Crystal record: RhCu7 (P-6m2)

This crystal was built from IrCu7 (P-6m2; itself made from IrAl3 by substitution) by replacing Ir by Ag, then replacing Ag by Rh.

How was it computed?
VASP relaxed the cell in r2SCAN, with PBE PAW potentials (Cu, Rh_pv), a 500 eV cutoff, Gaussian smearing of 0.1 eV. A copy was also relaxed with the machine-learned potential PET-OMat-S.

Computing times, on virtual CPUs of a shared Intel Xeon server
Method | k-points | One run
r2SCAN (VASP) | 11×11×5 | not given
r2SCAN (GPAW) | 11×11×5 | 1.7 min on 8 CPUs
revTPSS (VASP) | 11×11×5 | not given
PET-OMat-S | n/a | under 1 s on 1 CPU
One run is the wall time to compute the 8-atom cell from scratch, at fixed geometry with those k-points, plus any analysis of its bands, orbitals and charges, which differs between methods.

A machine-learned potential finds that this structure, once disturbed, distorts and gains at least 136 meV per atom. The density of states is a broadened average over interpolated bands, and can be 20% or more from the value at the Fermi level itself.

What does the calculation predict?
Method | Formation energy (eV/atom) | Volume per atom (Å³) | Bulk modulus (GPa) | Density of states at E_F (states/eV per atom)
r2SCAN | 0.228 | 13.04 | n/a | 0.37
PET-OMat-S | 0.227 | 13.40 | 130 | n/a

It has no band gap in r2SCAN, and the states at the Fermi level are mainly Cu d and Rh d. The tight-binding model GFN1-xTB disagrees on the volume per atom, giving 15.08 Å³.

What is known of its stability?
At 0 K, PET-OMat-S finds it unstable, with imaginary vibration at the zone centre (down to 73i cm⁻¹). In r2SCAN it is unstable against its elements.

Where are the atoms?
The crystal is hexagonal (P-6m2). Its primitive cell in POSCAR format:
RhCu7
1.0
4.0665 0 0
-2.0333 3.5217 0
0 0 7.2842
Cu Rh
7 1
Direct
0.6667 0.3333 0
0.6667 0.3333 0.5
0 0 0.3387
0.3333 0.6667 0.8301
0.3333 0.6667 0.1699
0 0 0.6613
0.3333 0.6667 0.5
0 0 0